Crystal record: Li2WNi3O8 (P63mc)

The starting structure is Materials Project mp-771895.

VASP relaxed the atoms and the lattice in PBE+U, with PBE PAW potentials (Li_sv, O, Ni_pv, W_sv), a 520 eV cutoff, Gaussian smearing of 0.05 eV, U = 6.2 eV on Ni d, U = 6.2 eV on W d and 5×5×3 k-points along the computed cell's own vectors. r2SCAN was run once at that geometry, with no U, from the same starting spins. The spins are collinear and spin–orbit coupling is left out, so no moment has an orbital part. An atom's moment is the part within a sphere round it, so the atoms' moments needn't add up to the cell's. In a test, such moments on V to Ni lay typically 0.2 to 0.4 μB from measured ordered moments. In a test, a search of spin orders like the one below ended with antiparallel spins for three in four known antiferromagnets, and with parallel ones for seven in eight ferromagnets.

Computing times, on virtual CPUs of a shared server
Method | k-points | Work | Runs | Total CPU time
PBE+U (VASP) | 5×5×3 | 1 cell of 28 atoms, relaxed | 10 | 13 h
r2SCAN (VASP) | 5×5×3 | 1 cell of 28 atoms, fixed geometry | 1 | 64 min
A total includes any relaxation, mostly from another method's geometry, and further runs for band edges, spin states, other properties or references, whose cells and meshes can differ.

In a metal, r2SCAN tends to overstate moments. The PBE+U formation energy is against the pure elements, each relaxed by the same method but with no U on Ni or W. It includes the fitted corrections of Wang et al. (2021) that the Materials Project uses: −0.687 eV for each O, −2.541 eV for each Ni and −4.438 eV for each W. In a test on known compounds, such values lay typically 0.05 eV per atom from measured enthalpies, and over 0.18 in one case of ten. It doesn't show whether the crystal is stable against other compounds.

Property | Method and value
Net spin moment of the 28-atom cell | PBE+U gives 8.00 μB, r2SCAN gives 8.00 μB
Formation energy | PBE+U gives −1.696 eV/atom
Volume | PBE+U gives 10.27 Å³ per atom

In PBE+U the state given has parallel spins, and no gap or one of under 0.1 eV. Its spins started with sizes of 1 μB on Ni and 0.6 μB on W. The crystal was first relaxed from a start with parallel spins, and two other patterns of signs were then tried at that geometry. The first state is the one given. The nearest other had antiparallel spins that cancel, and lay 32 meV per atom of Ni above it. An order that wasn't tried may lie lower. The relaxation kept the symmetry of the atoms and their starting spins. Any distortions of under 0.02 Å were then averaged out.

The crystal is hexagonal (P63mc). Its 28-atom cell in POSCAR format:
Li2WNi3O8
1.0
5.875 0 0
-2.9375 5.0879 0
0 0 9.616
Li O Ni W
4 16 6 2
Direct
0.3333 0.6667 0.9047
0 0 0.9896
0 0 0.4896
0.6667 0.3333 0.4047
0.1705 0.8295 0.588
0.0347 0.5174 0.3508
0.3333 0.6667 0.1151
0 0 0.2998
0 0 0.7998
0.1705 0.3409 0.588
0.4826 0.9653 0.3508
0.4826 0.5174 0.3508
0.3409 0.1705 0.088
0.6591 0.8295 0.588
0.5174 0.4826 0.8508
0.5174 0.0347 0.8508
0.6667 0.3333 0.6151
0.8295 0.6591 0.088
0.9653 0.4826 0.8508
0.8295 0.1705 0.088
0.1696 0.8304 0.214
0.1696 0.3392 0.214
0.6608 0.8304 0.214
0.3392 0.1696 0.714
0.8304 0.6608 0.714
0.8304 0.1696 0.714
0.3333 0.6667 0.4863
0.6667 0.3333 0.9863

Spin moments in μB, in the same order of atoms:
PBE+U: 0.00 0.00 0.00 0.00 −0.02 −0.01 −0.25 −0.22 −0.22 −0.02 −0.01 −0.01 −0.02 −0.02 −0.01 −0.01 −0.25 −0.02 −0.01 −0.02 1.52 1.52 1.52 1.52 1.52 1.52 0.12 0.12
r2SCAN: 0.00 0.00 0.00 0.00 0.04 0.11 −0.09 −0.09 −0.09 0.04 0.11 0.11 0.04 0.04 0.11 0.11 −0.09 0.04 0.11 0.04 1.19 1.19 1.19 1.19 1.19 1.19 0.11 0.11